Relaxed structures: Ga5PAs4

In Ga5PAs4, every P atom was replaced by N or Sb. Each began in the structure of Ga5PAs4, and the atoms and the lattice relaxed within its symmetry.

Ga5PAs4 (I-4m2), relaxed in AM05 (VASP):
{"group": "I-4m2", "cell": {"a": 3.981, "c": 28.065}, "sites": [["As", "4f", 0, 0.5, 0.0507], ["As", "4f", 0, 0.5, 0.6522], ["Ga", "2a", 0, 0, 0], ["Ga", "4e", 0, 0, 0.2029], ["Ga", "4e", 0, 0, 0.3985], ["P", "2c", 0, 0.5, 0.25]]}

Ga5PAs4 (I-4m2), relaxed in r2SCAN+D4+SOC (our DFT code):
{"group": "I-4m2", "cell": {"a": 3.963, "c": 27.958}, "sites": [["As", "4f", 0, 0.5, 0.0507], ["As", "4f", 0, 0.5, 0.6521], ["Ga", "2a", 0, 0, 0], ["Ga", "4e", 0, 0, 0.2028], ["Ga", "4e", 0, 0, 0.3986], ["P", "2c", 0, 0.5, 0.25]]}

Ga5PAs4 (I-4m2), relaxed in HISS (our DFT code):
{"group": "I-4m2", "cell": {"a": 3.957, "c": 27.995}, "sites": [["As", "4f", 0, 0.5, 0.0507], ["As", "4f", 0, 0.5, 0.652], ["Ga", "2a", 0, 0, 0], ["Ga", "4e", 0, 0, 0.2027], ["Ga", "4e", 0, 0, 0.3986], ["P", "2c", 0, 0.5, 0.25]]}

Ga5NAs4 (I-4m2), relaxed in PBEsol (our DFT code):
{"group": "I-4m2", "cell": {"a": 3.856, "c": 26.829}, "sites": [["As", "4f", 0, 0.5, 0.0543], ["As", "4f", 0, 0.5, 0.6625], ["Ga", "2a", 0, 0, 0], ["Ga", "4e", 0, 0, 0.2165], ["Ga", "4e", 0, 0, 0.3913], ["N", "2c", 0, 0.5, 0.25]]}

Ga5NAs4 (I-4m2), relaxed in AM05 (VASP):
{"group": "I-4m2", "cell": {"a": 3.862, "c": 26.875}, "sites": [["As", "4f", 0, 0.5, 0.0543], ["As", "4f", 0, 0.5, 0.6624], ["Ga", "2a", 0, 0, 0], ["Ga", "4e", 0, 0, 0.2164], ["Ga", "4e", 0, 0, 0.3913], ["N", "2c", 0, 0.5, 0.25]]}

Ga5NAs4 (I-4m2), relaxed in MS-PBEl (VASP):
{"group": "I-4m2", "cell": {"a": 3.898, "c": 26.947}, "sites": [["As", "4f", 0, 0.5, 0.0545], ["As", "4f", 0, 0.5, 0.6626], ["Ga", "2a", 0, 0, 0], ["Ga", "4e", 0, 0, 0.2164], ["Ga", "4e", 0, 0, 0.3909], ["N", "2c", 0, 0.5, 0.25]]}

Ga5NAs4 (I-4m2), relaxed in r2SCAN+D4+SOC (our DFT code):
{"group": "I-4m2", "cell": {"a": 3.844, "c": 26.759}, "sites": [["As", "4f", 0, 0.5, 0.0543], ["As", "4f", 0, 0.5, 0.6623], ["Ga", "2a", 0, 0, 0], ["Ga", "4e", 0, 0, 0.2163], ["Ga", "4e", 0, 0, 0.3914], ["N", "2c", 0, 0.5, 0.25]]}

Ga5NAs4 (I-4m2), relaxed in HSE06 (our DFT code):
{"group": "I-4m2", "cell": {"a": 3.863, "c": 26.98}, "sites": [["As", "4f", 0, 0.5, 0.0543], ["As", "4f", 0, 0.5, 0.6624], ["Ga", "2a", 0, 0, 0], ["Ga", "4e", 0, 0, 0.2164], ["Ga", "4e", 0, 0, 0.3913], ["N", "2c", 0, 0.5, 0.25]]}

Ga5SbAs4 (I-4m2), relaxed in MS-PBEl (VASP):
{"group": "I-4m2", "cell": {"a": 4.116, "c": 28.965}, "sites": [["As", "4f", 0, 0.5, 0.0484], ["As", "4f", 0, 0.5, 0.6457], ["Ga", "2a", 0, 0, 0], ["Ga", "4e", 0, 0, 0.1946], ["Ga", "4e", 0, 0, 0.4032], ["Sb", "2c", 0, 0.5, 0.25]]}

Ga5SbAs4 (I-4m2), relaxed in r2SCAN+D4+SOC (our DFT code):
{"group": "I-4m2", "cell": {"a": 4.062, "c": 28.619}, "sites": [["As", "4f", 0, 0.5, 0.0485], ["As", "4f", 0, 0.5, 0.6455], ["Ga", "2a", 0, 0, 0], ["Ga", "4e", 0, 0, 0.1941], ["Ga", "4e", 0, 0, 0.4031], ["Sb", "2c", 0, 0.5, 0.25]]}

Ga5SbAs4 (I-4m2), relaxed in HISS (our DFT code):
{"group": "I-4m2", "cell": {"a": 4.053, "c": 28.661}, "sites": [["As", "4f", 0, 0.5, 0.0485], ["As", "4f", 0, 0.5, 0.6457], ["Ga", "2a", 0, 0, 0], ["Ga", "4e", 0, 0, 0.1942], ["Ga", "4e", 0, 0, 0.403], ["Sb", "2c", 0, 0.5, 0.25]]}
